Relaxed structures from a DFT study of Al on Dy's site in Dy2O3 (Ia-3)

They can include metastable forms and reference structures, such as a clean host or a free molecule. Learned potentials proposed many of the starting structures, and made any amorphous part.

A periodic cell (32 Dy and 48 O atoms), relaxed in r2SCAN:
80
Lattice="0 0 -10.5989 0 10.5989 0 10.5989 0 0" pbc="T T T"
O 3.803 1.372 -9.554
O 6.796 3.927 -9.554
O 1.496 6.672 -9.554
O 9.103 9.227 -9.554
O 9.554 1.496 -9.227
O 1.045 3.803 -9.227
O 6.344 6.796 -9.227
O 4.255 9.103 -9.227
O 6.672 1.045 -9.103
O 3.927 4.255 -9.103
O 9.227 6.344 -9.103
O 1.372 9.554 -9.103
Dy 5.299 2.65 -8.292
Dy 0 7.949 -8.292
Dy 2.992 0 -7.949
Dy 8.292 0 -7.949
Dy 2.307 5.299 -7.949
Dy 7.606 5.299 -7.949
Dy 0 2.65 -7.607
Dy 5.299 7.949 -7.607
O 1.372 1.045 -6.796
O 9.227 4.255 -6.796
O 3.927 6.344 -6.796
O 6.672 9.554 -6.796
O 4.255 1.496 -6.672
O 6.344 3.803 -6.672
O 1.045 6.796 -6.672
O 9.554 9.103 -6.672
O 9.103 1.372 -6.344
O 1.496 3.927 -6.344
O 6.796 6.672 -6.344
O 3.803 9.227 -6.344
Dy 0 0 -5.299
Dy 5.299 0 -5.299
Dy 2.65 2.307 -5.299
Dy 7.949 2.992 -5.299
Dy 0 5.299 -5.299
Dy 5.299 5.299 -5.299
Dy 2.65 7.606 -5.299
Dy 7.949 8.292 -5.299
O 6.796 1.372 -4.255
O 3.803 3.927 -4.255
O 9.103 6.672 -4.255
O 1.496 9.227 -4.255
O 1.045 1.496 -3.927
O 9.554 3.803 -3.927
O 4.255 6.796 -3.927
O 6.344 9.103 -3.927
O 3.927 1.045 -3.803
O 6.672 4.255 -3.803
O 1.372 6.344 -3.803
O 9.227 9.554 -3.803
Dy 5.299 2.65 -2.992
Dy 0 7.949 -2.992
Dy 2.307 0 -2.65
Dy 7.606 0 -2.65
Dy 2.992 5.299 -2.65
Dy 8.292 5.299 -2.65
Dy 0 2.65 -2.307
Dy 5.299 7.949 -2.307
O 9.227 1.045 -1.496
O 1.372 4.255 -1.496
O 6.672 6.344 -1.496
O 3.927 9.554 -1.496
O 6.344 1.496 -1.372
O 4.255 3.803 -1.372
O 9.554 6.796 -1.372
O 1.045 9.103 -1.372
O 1.496 1.372 -1.045
O 9.103 3.927 -1.045
O 3.803 6.672 -1.045
O 6.796 9.227 -1.045
Dy 0 0 0
Dy 5.299 0 0
Dy 7.949 2.307 0
Dy 2.65 2.992 0
Dy 0 5.299 0
Dy 5.299 5.299 0
Dy 7.949 7.606 0
Dy 2.65 8.292 0

A periodic cell (1 Al, 31 Dy and 48 O atoms), relaxed in r2SCAN:
80
Lattice="0 0 -10.5989 0 10.5989 0 10.5989 0 0" pbc="T T T"
Al 0.009 0.009 -10.59
Dy 5.306 0.007 -10.594
Dy 8.019 2.238 -10.568
Dy 2.627 2.968 -10.565
Dy 0.005 5.306 -10.592
Dy 5.305 5.305 -10.593
O 9.251 9.316 -9.73
O 6.829 3.923 -9.55
O 1.5 6.721 -9.563
O 3.843 1.386 -9.547
O 9.749 1.353 -9.307
O 1.052 3.844 -9.213
O 6.362 6.823 -9.235
O 4.207 9.117 -9.23
O 1.291 9.75 -9.246
O 6.721 1.036 -9.099
O 3.932 4.257 -9.088
O 9.241 6.405 -9.104
Dy 0.031 8.019 -8.361
Dy 5.328 2.661 -8.288
Dy 2.967 0.034 -7.971
Dy 7.625 5.319 -7.951
Dy 8.371 10.579 -8.006
Dy 2.311 5.328 -7.938
Dy 0.034 2.628 -7.631
Dy 5.292 7.965 -7.613
O 1.386 1.052 -6.756
O 9.246 4.249 -6.812
O 3.929 6.362 -6.781
O 6.688 9.563 -6.816
O 4.257 1.511 -6.667
O 6.361 3.818 -6.67
O 1.049 6.829 -6.676
O 9.575 9.11 -6.707
O 9.117 1.369 -6.392
O 1.51 3.932 -6.342
O 6.792 6.682 -6.35
O 3.787 9.247 -6.35
Dy 0.006 0.005 -5.293
Dy 5.304 0.007 -5.294
Dy 2.66 2.311 -5.271
Dy 7.965 2.986 -5.307
Dy 0.006 5.305 -5.294
Dy 5.305 5.305 -5.294
Dy 2.647 7.625 -5.28
Dy 7.95 8.3 -5.316
O 6.823 1.364 -4.237
O 3.817 3.929 -4.238
O 9.1 6.677 -4.246
O 1.495 9.241 -4.194
O 1.036 1.5 -3.878
O 9.562 3.783 -3.911
O 4.249 6.792 -3.917
O 6.353 9.101 -3.922
O 3.922 1.049 -3.77
O 6.682 4.249 -3.807
O 1.364 6.362 -3.776
O 9.225 9.558 -3.828
Dy 5.319 2.648 -2.974
Dy 10.577 7.982 -2.956
Dy 2.238 0.031 -2.58
Dy 2.985 5.292 -2.634
Dy 8.3 5.284 -2.649
Dy 7.643 10.577 -2.617
Dy 5.283 7.95 -2.299
Dy 10.579 2.593 -2.227
O 1.369 4.207 -1.482
O 6.677 6.353 -1.498
O 3.892 9.575 -1.489
O 6.404 1.495 -1.358
O 4.249 3.788 -1.353
O 9.557 6.771 -1.374
O 9.316 0.869 -1.348
O 0.869 9.251 -1.283
O 9.11 3.892 -1.024
O 3.783 6.689 -1.037
O 6.771 9.225 -1.041
O 1.353 1.291 -0.85
Dy 7.982 7.643 -0.022
Dy 2.592 8.372 -0.02

A periodic cell (1 Al, 31 Dy and 48 O atoms, charge +2), relaxed in r2SCAN:
80
Lattice="0 0 -10.5989 0 10.5989 0 10.5989 0 0" pbc="T T T"
Dy 7.95 2.287 -10.583
Dy 2.611 2.971 -10.573
Dy 2.832 8.182 -10.588
O 1.177 9.717 -9.839
O 9.19 9.382 -9.708
O 3.829 1.383 -9.561
O 6.82 3.921 -9.553
O 1.503 6.725 -9.547
O 9.705 1.411 -9.321
O 1.041 3.844 -9.219
O 6.336 6.818 -9.244
O 4.204 9.107 -9.184
O 6.698 1.048 -9.108
O 3.925 4.265 -9.112
O 9.227 6.419 -9.102
Dy 10.561 7.962 -8.4
Dy 5.321 2.68 -8.303
Dy 7.614 5.313 -7.95
Dy 8.329 10.588 -7.981
Dy 3.087 0.086 -7.91
Dy 2.309 5.317 -7.937
Dy 0.027 2.631 -7.634
Dy 5.303 7.935 -7.584
O 1.384 0.954 -6.841
O 9.239 4.234 -6.838
O 3.91 6.365 -6.77
O 6.685 9.56 -6.808
O 4.255 1.475 -6.685
O 6.352 3.809 -6.683
O 1.028 6.839 -6.697
O 9.592 9.106 -6.729
O 9.145 1.354 -6.367
O 1.498 3.895 -6.356
O 6.799 6.671 -6.345
O 3.782 9.25 -6.323
Dy 2.651 2.304 -5.278
Dy 7.958 2.976 -5.319
Dy 0.003 5.28 -5.337
Dy 5.299 5.29 -5.303
Dy 2.637 7.623 -5.267
Dy 7.956 8.298 -5.342
Dy 0.011 10.583 -5.28
Dy 5.32 10.582 -5.27
O 3.811 3.897 -4.265
O 9.126 6.683 -4.251
O 6.814 1.355 -4.246
O 1.5 9.221 -4.003
O 1.052 1.497 -3.903
O 9.55 3.791 -3.938
O 4.233 6.771 -3.932
O 6.366 9.089 -3.941
O 3.906 1.033 -3.754
O 6.677 4.246 -3.81
O 1.347 6.327 -3.807
O 9.231 9.533 -3.823
Dy 5.32 2.646 -2.986
Dy 10.513 7.866 -3.031
Dy 2.983 5.251 -2.672
Dy 8.282 5.27 -2.657
Dy 2.307 0.095 -2.555
Dy 7.627 10.569 -2.637
Dy 10.566 2.63 -2.275
Dy 5.311 7.927 -2.35
O 1.351 4.22 -1.498
O 6.696 6.357 -1.507
O 3.886 9.517 -1.479
O 9.276 0.877 -1.356
O 6.381 1.49 -1.366
O 4.232 3.761 -1.372
O 9.575 6.804 -1.369
O 3.838 6.62 -1.077
O 6.754 9.225 -1.064
O 9.096 3.904 -1.044
O 1.267 1.325 -0.879
O 0.938 9.284 -0.715
Dy 5.316 0.015 -0.008
Al 10.378 0.265 -0.006
Dy -0.001 5.288 -0.006
Dy 5.332 5.262 -0.022
Dy 7.948 7.662 -0.027

A periodic cell (1 Al, 31 Dy and 48 O atoms, charge +4), relaxed in r2SCAN:
80
Lattice="0 0 -10.5989 0 10.5989 0 10.5989 0 0" pbc="T T T"
Dy 0.025 5.288 -10.583
Dy 7.975 2.309 -10.531
Dy 2.694 2.996 -10.535
Dy 2.82 8.22 -10.483
Al 10.455 10.493 -9.952
O 3.826 1.365 -9.575
O 6.846 3.891 -9.551
O 9.191 9.291 -9.574
O 1.511 6.69 -9.535
O 1.292 9.651 -9.373
O 9.707 1.34 -9.286
O 1.056 3.807 -9.223
O 6.357 6.79 -9.235
O 4.274 9.095 -9.203
O 6.705 1.033 -9.102
O 3.941 4.234 -9.109
O 9.242 6.369 -9.108
Dy 5.335 2.636 -8.271
Dy 0.007 7.885 -8.275
Dy 2.993 0.022 -7.947
Dy 2.319 5.292 -7.929
Dy 7.627 5.291 -7.94
Dy 8.244 10.571 -7.865
Dy 0.036 2.635 -7.61
Dy 5.306 7.906 -7.587
O 1.371 0.994 -6.812
O 9.245 4.221 -6.824
O 3.927 6.324 -6.776
O 6.659 9.521 -6.785
O 4.245 1.461 -6.708
O 6.358 3.788 -6.674
O 1.06 6.797 -6.659
O 9.56 9.084 -6.682
O 9.118 1.343 -6.359
O 1.503 3.898 -6.363
O 6.801 6.649 -6.346
O 3.758 9.22 -6.349
Dy 2.679 2.325 -5.328
Dy 7.959 2.97 -5.32
Dy 0.014 5.26 -5.339
Dy 5.315 5.272 -5.292
Dy 2.664 7.599 -5.262
Dy 7.929 8.259 -5.326
Dy 0.005 10.588 -5.293
Dy 5.286 10.584 -5.33
O 6.798 1.335 -4.279
O 9.116 6.654 -4.259
O 3.842 3.893 -4.242
O 1.492 9.193 -4.065
O 1.082 1.508 -3.949
O 9.57 3.802 -3.942
O 4.258 6.771 -3.913
O 6.317 9.082 -3.928
O 3.958 1.039 -3.799
O 6.708 4.235 -3.798
O 1.362 6.293 -3.797
O 9.205 9.522 -3.823
Dy 10.499 7.84 -3.098
Dy 5.358 2.65 -2.984
Dy 2.394 0.087 -2.73
Dy 3.029 5.268 -2.657
Dy 7.546 10.5 -2.737
Dy 8.291 5.261 -2.646
Dy 0.075 2.752 -2.38
Dy 5.282 7.912 -2.299
O 9.381 0.905 -1.556
O 1.408 4.225 -1.498
O 6.717 6.348 -1.49
O 6.506 1.483 -1.373
O 4.281 3.756 -1.354
O 9.633 6.845 -1.357
O 3.79 9.504 -1.447
O 10.486 0.065 -1.227
O 1.489 1.353 -1.051
O 9.149 3.856 -1.067
O 6.761 9.212 -1.053
O 3.841 6.637 -1.015
Dy 5.337 0.017 -0.005
Dy 5.364 5.268 -0.017
Dy 7.954 7.622 -0.009

A periodic cell (1 Al, 31 Dy and 48 O atoms, charge -2), relaxed in r2SCAN:
80
Lattice="0 0 -10.5989 0 10.5989 0 10.5989 0 0" pbc="T T T"
Dy 7.925 7.598 -10.596
Dy 5.361 10.577 -10.59
Dy 2.571 2.955 -10.426
Al 0.73 0.73 -9.869
O 3.998 1.413 -9.618
O 6.818 3.916 -9.578
O 1.491 6.755 -9.536
O 9.671 1.345 -9.352
O 8.869 9.068 -9.358
O 1.247 9.673 -9.254
O 0.981 3.999 -9.186
O 6.3 6.778 -9.235
O 4.224 9.16 -9.199
O 6.755 1.063 -9.106
O 3.911 4.257 -9.073
O 9.23 6.321 -9.121
Dy 5.357 2.657 -8.315
Dy 10.538 8.019 -8.35
Dy 2.956 0.172 -8.027
Dy 7.623 5.295 -7.967
Dy 8.308 10.576 -7.96
Dy 2.283 5.358 -7.942
Dy 0.172 2.571 -7.644
Dy 5.279 7.979 -7.615
O 9.231 4.255 -6.816
O 3.927 6.363 -6.784
O 6.664 9.568 -6.794
O 4.258 1.526 -6.687
O 6.363 3.814 -6.672
O 1.021 6.819 -6.682
O 1.414 0.982 -6.601
O 9.583 9.111 -6.623
O 9.158 1.4 -6.377
O 6.783 6.675 -6.361
O 1.524 3.911 -6.342
O 3.784 9.232 -6.344
Dy 7.98 2.984 -5.319
Dy 5.299 5.299 -5.3
Dy 10.582 5.29 -5.336
Dy 2.631 7.625 -5.304
Dy 7.945 8.286 -5.311
Dy 5.263 10.583 -5.308
Dy 10.575 0.01 -5.239
Dy 2.658 2.284 -5.241
O 6.778 1.364 -4.298
O 9.069 6.635 -4.291
O 1.476 9.232 -4.279
O 3.814 3.928 -4.236
O 6.308 9.069 -3.964
O 9.568 3.805 -3.934
O 4.237 6.784 -3.924
O 3.917 1.022 -3.779
O 1.064 1.492 -3.845
O 6.675 4.238 -3.816
O 1.364 6.301 -3.821
O 9.195 9.512 -3.789
Dy 5.296 2.633 -2.975
Dy 0.003 7.926 -3
Dy 7.598 0.003 -2.673
Dy 8.285 5.288 -2.654
Dy 2.983 5.28 -2.619
Dy 2.25 10.538 -2.58
Dy 10.577 2.64 -2.291
Dy 5.287 7.945 -2.313
O 9.069 1.241 -1.73
O 6.634 6.308 -1.53
O 1.242 8.868 -1.53
O 3.977 9.585 -1.487
O 6.32 1.478 -1.368
O 4.253 3.783 -1.367
O 1.399 4.223 -1.44
O 9.512 6.81 -1.404
O 6.809 9.195 -1.087
O 9.112 3.976 -1.014
O 3.805 6.665 -1.03
O 1.345 1.247 -0.927
Dy 8.019 2.25 -0.062
Dy 5.289 5.262 -0.016
Dy 0.009 5.361 -0.024
Dy 2.64 8.309 -0.021

A periodic cell (1 Al, 31 Dy and 48 O atoms, charge -1, atomic moments summing to 0.5 μB), relaxed in r2SCAN:
80
Lattice="0 0 -10.5989 0 10.5989 0 10.5989 0 0" pbc="T T T"
Al 0.009 0.009 -10.59
Dy 5.304 0.008 -10.593
Dy 8.033 2.247 -10.559
Dy 2.63 2.952 -10.579
Dy 0.005 5.305 -10.591
Dy 5.306 5.306 -10.593
O 9.267 9.323 -9.743
O 6.815 3.919 -9.558
O 1.501 6.72 -9.555
O 3.834 1.378 -9.535
O 9.757 1.341 -9.314
O 1.286 9.759 -9.258
O 1.065 3.835 -9.221
O 6.36 6.806 -9.232
O 4.2 9.108 -9.229
O 6.72 1.043 -9.098
O 3.934 4.254 -9.093
O 9.242 6.414 -9.094
Dy 0.042 8.035 -8.352
Dy 5.323 2.656 -8.286
Dy 2.951 0.018 -7.967
Dy 7.635 5.304 -7.961
Dy 8.364 10.569 -8.022
Dy 2.313 5.323 -7.942
Dy 0.019 2.631 -7.648
Dy 5.305 7.971 -7.622
O 1.378 1.064 -6.763
O 9.244 4.252 -6.792
O 3.933 6.362 -6.787
O 6.691 9.568 -6.806
O 4.253 1.506 -6.665
O 6.362 3.811 -6.666
O 1.042 6.816 -6.679
O 9.565 9.109 -6.708
O 9.107 1.369 -6.402
O 6.799 6.677 -6.351
O 1.505 3.934 -6.345
O 3.808 9.244 -6.346
Dy 0.007 0.005 -5.294
Dy 5.305 0.006 -5.293
Dy 2.656 2.314 -5.276
Dy 7.972 2.975 -5.294
Dy 0.006 5.306 -5.293
Dy 5.305 5.306 -5.293
Dy 2.638 7.636 -5.294
Dy 7.954 8.296 -5.311
O 6.804 1.367 -4.24
O 3.811 3.934 -4.237
O 9.105 6.676 -4.241
O 1.504 9.242 -4.184
O 1.045 1.502 -3.879
O 9.568 3.794 -3.907
O 4.248 6.801 -3.922
O 6.357 9.105 -3.923
O 3.92 1.043 -3.781
O 6.677 4.249 -3.8
O 1.367 6.36 -3.793
O 9.232 9.547 -3.825
Dy 5.305 2.64 -2.965
Dy 10.591 7.981 -2.938
Dy 2.246 0.042 -2.565
Dy 2.976 5.307 -2.627
Dy 8.297 5.288 -2.644
Dy 7.66 10.592 -2.619
Dy 5.288 7.955 -2.302
Dy 10.568 2.577 -2.236
O 1.369 4.198 -1.492
O 6.676 6.358 -1.494
O 3.891 9.568 -1.489
O 6.41 1.504 -1.358
O 4.251 3.806 -1.355
O 9.546 6.774 -1.366
O 9.323 0.855 -1.332
O 0.857 9.267 -1.275
O 6.774 9.233 -1.052
O 9.109 3.891 -1.032
O 3.795 6.692 -1.03
O 1.34 1.286 -0.841
Dy 7.981 7.66 -0.009
Dy 2.578 8.364 -0.029

A periodic cell (1 Al, 31 Dy and 48 O atoms, charge +1, atomic moments summing to 0.9 μB), relaxed in r2SCAN:
80
Lattice="0 0 -10.5989 0 10.5989 0 10.5989 0 0" pbc="T T T"
Al 0.007 0.01 -10.589
Dy 5.306 0.007 -10.593
Dy 8.014 2.242 -10.565
Dy 2.629 2.968 -10.566
Dy 0.006 5.306 -10.593
Dy 5.306 5.305 -10.593
O 9.261 9.328 -9.743
O 6.829 3.92 -9.551
O 1.501 6.722 -9.564
O 3.838 1.386 -9.547
O 9.756 1.346 -9.318
O 1.28 9.759 -9.254
O 1.051 3.837 -9.213
O 6.362 6.824 -9.235
O 4.203 9.115 -9.231
O 6.723 1.035 -9.098
O 3.93 4.254 -9.091
O 9.243 6.41 -9.102
Dy 0.035 8.015 -8.356
Dy 5.329 2.657 -8.289
Dy 2.969 0.033 -7.97
Dy 7.628 5.321 -7.953
Dy 8.367 10.573 -8.003
Dy 2.311 5.33 -7.943
Dy 0.033 2.628 -7.631
Dy 5.29 7.964 -7.616
O 1.386 1.051 -6.761
O 9.247 4.248 -6.812
O 3.928 6.361 -6.782
O 6.69 9.562 -6.818
O 4.253 1.508 -6.668
O 6.361 3.816 -6.67
O 1.048 6.829 -6.679
O 9.575 9.11 -6.709
O 9.115 1.368 -6.399
O 1.507 3.931 -6.346
O 6.794 6.682 -6.349
O 3.788 9.247 -6.349
Dy 0.006 0.006 -5.293
Dy 5.306 0.006 -5.293
Dy 2.656 2.312 -5.27
Dy 7.965 2.982 -5.309
Dy 0.005 5.306 -5.294
Dy 5.305 5.306 -5.293
Dy 2.646 7.629 -5.278
Dy 7.954 8.3 -5.317
O 6.823 1.364 -4.238
O 3.816 3.929 -4.238
O 9.102 6.68 -4.241
O 1.496 9.243 -4.188
O 1.036 1.502 -3.878
O 9.562 3.782 -3.909
O 4.25 6.795 -3.916
O 6.357 9.102 -3.919
O 3.92 1.05 -3.77
O 6.683 4.251 -3.805
O 1.363 6.362 -3.775
O 9.225 9.559 -3.827
Dy 5.322 2.647 -2.971
Dy 10.577 7.982 -2.957
Dy 2.243 0.037 -2.585
Dy 2.982 5.291 -2.634
Dy 8.299 5.281 -2.644
Dy 7.643 10.579 -2.617
Dy 5.282 7.955 -2.299
Dy 10.572 2.595 -2.231
O 1.367 4.2 -1.485
O 6.681 6.358 -1.497
O 3.89 9.577 -1.489
O 6.408 1.497 -1.356
O 4.248 3.788 -1.352
O 9.559 6.774 -1.373
O 9.327 0.856 -1.337
O 0.857 9.262 -1.27
O 9.11 3.891 -1.022
O 3.783 6.691 -1.036
O 6.773 9.226 -1.04
O 1.345 1.28 -0.841
Dy 7.98 7.644 -0.021
Dy 2.598 8.367 -0.023

A periodic cell (1 Al, 31 Dy and 48 O atoms, charge +3, atomic moments summing to 0.9 μB), relaxed in r2SCAN:
80
Lattice="0 0 -10.5989 0 10.5989 0 10.5989 0 0" pbc="T T T"
Dy 0.029 5.286 -10.583
Dy 7.979 2.294 -10.545
Dy 2.708 3.017 -10.542
Dy 2.816 8.222 -10.486
Al 10.434 10.472 -10.007
O 3.84 1.37 -9.56
O 6.86 3.885 -9.551
O 9.174 9.279 -9.557
O 1.518 6.69 -9.53
O 1.281 9.65 -9.394
O 9.716 1.328 -9.304
O 1.058 3.808 -9.219
O 6.359 6.791 -9.228
O 4.267 9.089 -9.202
O 6.711 1.031 -9.104
O 3.964 4.254 -9.091
O 9.244 6.367 -9.099
Dy 5.329 2.643 -8.275
Dy 0.006 7.886 -8.275
Dy 2.993 0.032 -7.957
Dy 2.333 5.29 -7.926
Dy 7.628 5.29 -7.937
Dy 8.25 10.566 -7.871
Dy 0.037 2.633 -7.616
Dy 5.301 7.903 -7.582
O 1.369 0.994 -6.815
O 9.249 4.222 -6.816
O 3.925 6.333 -6.76
O 6.659 9.521 -6.787
O 4.245 1.463 -6.704
O 6.362 3.788 -6.666
O 1.059 6.794 -6.659
O 9.562 9.082 -6.677
O 9.116 1.349 -6.369
O 1.503 3.896 -6.363
O 3.757 9.227 -6.351
O 6.798 6.646 -6.345
Dy 2.678 2.322 -5.329
Dy 7.965 2.972 -5.31
Dy 0.022 5.258 -5.322
Dy 5.312 5.277 -5.291
Dy 2.659 7.597 -5.259
Dy 7.927 8.26 -5.325
Dy -0.001 10.592 -5.287
Dy 5.286 10.581 -5.327
O 6.797 1.339 -4.279
O 9.115 6.654 -4.253
O 3.831 3.897 -4.242
O 1.473 9.197 -4.078
O 1.078 1.513 -3.958
O 9.579 3.794 -3.93
O 4.256 6.77 -3.908
O 6.314 9.078 -3.933
O 3.956 1.042 -3.801
O 6.709 4.24 -3.795
O 1.36 6.312 -3.795
O 9.188 9.524 -3.84
Dy 10.492 7.861 -3.09
Dy 5.354 2.657 -2.988
Dy 2.387 0.086 -2.727
Dy 7.545 10.509 -2.729
Dy 3.019 5.275 -2.65
Dy 8.301 5.254 -2.64
Dy 0.083 2.721 -2.347
Dy 5.287 7.91 -2.3
O 9.364 0.889 -1.574
O 1.403 4.249 -1.485
O 6.721 6.347 -1.489
O 3.792 9.5 -1.452
O 6.484 1.485 -1.373
O 4.291 3.772 -1.362
O 9.633 6.847 -1.352
O 10.433 10.544 -1.262
O 1.597 1.419 -1.098
O 9.15 3.855 -1.054
O 6.757 9.212 -1.051
O 3.844 6.64 -1.01
Dy 5.328 0.02 0
Dy 5.361 5.265 -0.006
Dy 7.952 7.622 -0.003

A periodic cell (1 Al, 31 Dy and 48 O atoms), relaxed in r2SCAN:
80
Lattice="0 0 -10.5989 0 10.5989 0 10.5989 0 0" pbc="T T T"
Dy 0.024 0.032 -10.585
Dy 2.624 2.95 -10.558
Dy 5.294 5.287 -10.592
Dy 7.944 7.62 -10.594
Dy 5.251 10.564 -10.557
O 6.786 3.925 -9.558
O 1.497 6.687 -9.553
O 9.15 9.242 -9.553
O 4.38 8.933 -9.403
O 3.568 1.162 -9.223
O 9.545 1.507 -9.223
O 1.037 3.813 -9.235
O 6.362 6.779 -9.223
O 6.64 1.043 -9.104
O 3.914 4.21 -9.092
O 9.244 6.371 -9.1
O 1.519 9.643 -8.992
Dy 0.03 7.971 -8.29
Dy 5.266 2.617 -8.236
Al 2.738 0 -7.961
Dy 8.289 0.006 -7.955
Dy 2.309 5.304 -7.956
Dy 7.607 5.305 -7.955
Dy 5.268 7.992 -7.674
Dy 0.031 2.639 -7.621
O 1.523 0.962 -6.911
O 9.246 4.238 -6.815
O 3.914 6.4 -6.818
O 6.642 9.567 -6.805
O 6.365 3.833 -6.69
O 1.037 6.796 -6.676
O 9.544 9.103 -6.688
O 3.576 9.445 -6.681
O 4.395 1.688 -6.496
O 9.152 1.367 -6.356
O 1.5 3.92 -6.358
O 6.786 6.686 -6.352
Dy 5.251 0.046 -5.352
Dy 2.627 7.658 -5.352
Dy 2.681 2.319 -5.31
Dy 7.944 2.989 -5.317
Dy 5.295 5.321 -5.319
Dy 10.592 5.298 -5.307
Dy 7.925 8.302 -5.31
Dy 0.031 10.579 -5.329
O 6.781 1.366 -4.279
O 9.098 6.679 -4.26
O 1.504 9.228 -4.254
O 3.795 3.949 -4.242
O 1.024 1.494 -3.963
O 4.233 6.842 -3.967
O 9.546 3.807 -3.933
O 6.327 9.114 -3.935
O 3.91 1.034 -3.787
O 6.663 4.26 -3.821
O 1.376 6.365 -3.833
O 9.235 9.57 -3.825
Dy 5.287 2.647 -3
Dy 10.59 7.959 -2.993
Dy 2.293 0.005 -2.655
Dy 7.588 0.005 -2.657
Dy 2.975 5.305 -2.656
Dy 8.278 5.304 -2.656
Dy 10.589 2.65 -2.318
Dy 5.286 7.962 -2.311
O 9.235 1.035 -1.483
O 1.378 4.24 -1.476
O 6.662 6.349 -1.493
O 3.909 9.573 -1.52
O 6.327 1.495 -1.374
O 9.544 6.801 -1.379
O 4.233 3.767 -1.345
O 1.023 9.115 -1.347
O 1.502 1.379 -1.055
O 9.097 3.928 -1.052
O 3.795 6.661 -1.067
O 6.777 9.243 -1.03
Dy 7.922 2.309 0
Dy 10.59 5.311 -0.004
Dy 2.676 8.289 -0.002

A periodic cell (1 Al, 31 Dy and 48 O atoms, charge +2), relaxed in r2SCAN:
80
Lattice="0 0 -10.5989 0 10.5989 0 10.5989 0 0" pbc="T T T"
Dy 5.293 0.055 -10.572
Dy 7.939 2.326 -10.576
Dy 2.612 2.982 -10.571
Dy 5.296 5.277 -10.574
Dy 10.586 5.302 -10.589
Dy 7.962 7.612 -10.586
O 6.782 3.92 -9.531
O 1.475 6.707 -9.53
O 9.133 9.233 -9.542
O 3.552 1.248 -9.364
O 9.54 1.501 -9.221
O 1.038 3.827 -9.216
O 6.348 6.798 -9.208
O 6.63 1.04 -9.068
O 3.918 4.226 -9.072
O 9.232 6.371 -9.077
O 4.202 9.027 -9.061
O 1.45 9.729 -9.123
Dy 0.007 7.967 -8.278
Al 2.587 0.228 -8.22
Dy 5.255 2.618 -8.211
Dy 2.311 5.306 -7.943
Dy 7.639 5.254 -7.944
Dy 8.294 10.597 -7.943
O 3.748 9.494 -7.679
Dy 0.025 2.64 -7.62
Dy 5.438 7.84 -7.568
O 1.525 0.959 -6.971
O 9.242 4.216 -6.801
O 6.667 9.521 -6.753
O 6.354 3.79 -6.654
O 3.934 6.428 -6.749
O 1.024 6.77 -6.658
O 9.556 9.098 -6.665
O 4.327 1.534 -6.551
O 9.162 1.352 -6.337
O 1.512 3.903 -6.349
O 6.838 6.628 -6.314
Dy 5.424 0.122 -5.276
Dy 2.695 2.301 -5.307
Dy 7.979 2.981 -5.294
Dy 5.316 5.273 -5.26
Dy 10.577 5.259 -5.305
Dy 7.972 8.282 -5.265
Dy 0.037 10.568 -5.317
Dy 2.568 7.476 -5.226
O 1.608 9.216 -4.314
O 6.824 1.361 -4.236
O 3.81 3.913 -4.221
O 9.12 6.662 -4.235
O 1.065 1.467 -3.964
O 9.549 3.8 -3.924
O 4.247 6.796 -3.901
O 6.341 9.108 -3.902
O 3.97 1.003 -3.778
O 6.674 4.233 -3.785
O 1.39 6.322 -3.815
O 9.271 9.561 -3.8
Dy 5.295 2.656 -2.955
Dy 10.59 7.932 -2.982
Dy 2.328 0.01 -2.643
Dy 3.003 5.275 -2.601
Dy 8.282 5.296 -2.632
Dy 7.617 10.578 -2.608
Dy 0.001 2.651 -2.324
Dy 5.285 7.952 -2.27
O 9.209 1.066 -1.499
O 1.369 4.255 -1.474
O 6.664 6.355 -1.473
O 9.555 6.811 -1.368
O 1.032 9.098 -1.381
O 3.913 9.555 -1.382
O 6.309 1.471 -1.331
O 4.246 3.778 -1.332
O 1.492 1.379 -1.066
O 9.103 3.929 -1.033
O 3.79 6.678 -1.004
O 6.752 9.252 -0.967
Dy 10.571 0.029 -0.031
Dy 2.572 8.289 -0.019

A periodic cell (1 Al, 31 Dy and 48 O atoms, charge +4), relaxed in r2SCAN:
80
Lattice="0 0 -10.5989 0 10.5989 0 10.5989 0 0" pbc="T T T"
Dy 7.905 2.343 -10.592
Dy 2.616 2.965 -10.56
O 6.767 3.938 -9.537
O 1.418 6.729 -9.538
O 9.277 9.223 -9.544
O 3.651 1.243 -9.251
O 9.538 1.505 -9.264
O 4.01 8.978 -9.261
O 1.038 3.83 -9.232
O 6.272 6.875 -9.23
O 6.635 1.027 -9.117
O 3.919 4.221 -9.092
O 9.169 6.333 -9.081
O 2.675 9.518 -8.893
Dy 5.3 2.649 -8.254
Dy 10.496 7.806 -8.239
Dy 8.306 10.594 -7.964
Dy 2.303 5.303 -7.949
Dy 7.571 5.291 -7.936
Al 3.114 0.298 -7.625
Dy 0.026 2.625 -7.64
Dy 5.296 7.944 -7.556
O 1.521 0.889 -6.973
O 9.221 4.233 -6.824
O 3.91 6.384 -6.786
O 6.668 9.559 -6.798
O 4.203 1.463 -6.673
O 6.323 3.78 -6.657
O 1.037 6.768 -6.659
O 9.541 9.082 -6.685
O 3.72 9.432 -6.512
O 9.159 1.357 -6.378
O 1.489 3.893 -6.367
O 6.753 6.689 -6.348
Dy 5.318 0.005 -5.291
Dy 2.639 2.322 -5.286
Dy 7.969 2.97 -5.312
Dy 5.279 5.311 -5.283
Dy 10.596 5.281 -5.301
Dy 2.623 7.657 -5.325
Dy 7.946 8.3 -5.297
Dy 0.026 10.559 -5.341
O 6.788 1.366 -4.265
O 3.797 3.91 -4.261
O 9.094 6.674 -4.266
O 1.495 9.231 -4.236
O 1.032 1.498 -3.974
O 4.232 6.82 -3.956
O 9.538 3.813 -3.937
O 6.328 9.113 -3.925
O 3.924 1.05 -3.803
O 6.661 4.26 -3.822
O 1.376 6.36 -3.822
O 9.222 9.571 -3.825
Dy 5.291 2.662 -2.991
Dy 10.569 7.947 -3.013
Dy 2.308 0.01 -2.666
Dy 2.966 5.271 -2.679
Dy 8.264 5.31 -2.657
Dy 7.587 10.593 -2.668
Dy 10.589 2.682 -2.349
Dy 5.298 7.943 -2.325
O 9.2 1.064 -1.514
O 1.364 4.248 -1.48
O 6.67 6.365 -1.476
O 3.899 9.533 -1.489
O 4.228 3.769 -1.351
O 9.537 6.809 -1.37
O 6.282 1.482 -1.35
O 0.99 9.123 -1.346
O 1.49 1.378 -1.058
O 9.082 3.927 -1.062
O 3.795 6.629 -1.104
O 6.752 9.267 -0.988
Dy 2.569 8.136 -0.198
Dy 10.502 0.102 -0.125
Dy 5.258 0.052 -0.027
Dy 5.286 5.292 -0.001
Dy 10.554 5.274 -0.016
Dy 7.93 7.637 -0.004
